In4GaTe5 (C2/m)

The starting structure is that of InTe (Fm-3m), with 1/5 of the In replaced by Ga in one ordered arrangement.

We optimised the atoms and lattice with plane-wave PBEsol in GPAW, keeping the symmetry. For comparison we relaxed it with the machine-learned potential MACE-MPA-0.

Computing times, on virtual CPUs of a shared server
Method | k-points | One run
PBEsol (GPAW) | 8×8×8 | 9 min on 8 CPUs
r2SCAN (VASP) | 8×8×8 | not given
MACE-MPA-0 | n/a | under 1 s on 1 CPU
One run is the wall time to compute the 10-atom cell from scratch, at fixed geometry with those k-points, plus any analysis of its bands, orbitals and charges, which differs between methods.

The density of states is a broadened average over interpolated bands, and can be 20% or more from the value at the Fermi level itself.

The crystal is monoclinic (C2/m). Its primitive cell in extended XYZ format, in Å:
10
Lattice="0 -4.2923 0 -7.1292 2.1461 0.0055 -1.9373 2.1461 -9.1675" pbc="T T T"
Ga 0 -2.146 0
In -6.517 2.146 -3.686
In -2.549 -2.146 -5.476
In -5.762 0 -7.38
In -3.305 0 -1.782
Te -7.765 2.146 -6.476
Te -3.802 2.146 -8.276
Te -5.264 -2.146 -0.886
Te -1.301 -2.146 -2.686
Te -4.533 0 -4.581

Property | Method and value
Formation energy (eV/atom) | PBEsol gives −0.271, MACE-MPA-0 gives −0.305
Volume per atom (Å³) | PBEsol gives 28.06, MACE-MPA-0 gives 30.03
Bulk modulus (GPa) | MACE-MPA-0 gives 37
Density of states at E_F (states/eV per atom) | PBEsol gives 0.43

It has no band gap in PBEsol, and the states at the Fermi level are mainly Te p and In s.

At 0 K, MACE-MPA-0 finds no imaginary vibration in a supercell of 80 atoms.